Relaxed structures: Hf2CrN3

The Cr and Hf atoms of Hf2CrN3 were arranged in different patterns on the sites that they share. All patterns used one cell of 12 atoms with 6 of these sites, and the atoms and the lattice relaxed.

Hf2CrN3 (C2/m), Immm order, spin-polarized, relaxed in PBEsol (VASP):
{"group": "C2/m", "cell": {"a": 5.408, "b": 9.188, "c": 3.112, "beta": 125.1}, "sites": [["Cr", "2b", 0, 0.5, 0], ["Hf", "4g", 0, 0.1626, 0], ["N", "2c", 0, 0, 0.5], ["N", "4h", 0, 0.339, 0.5]]}
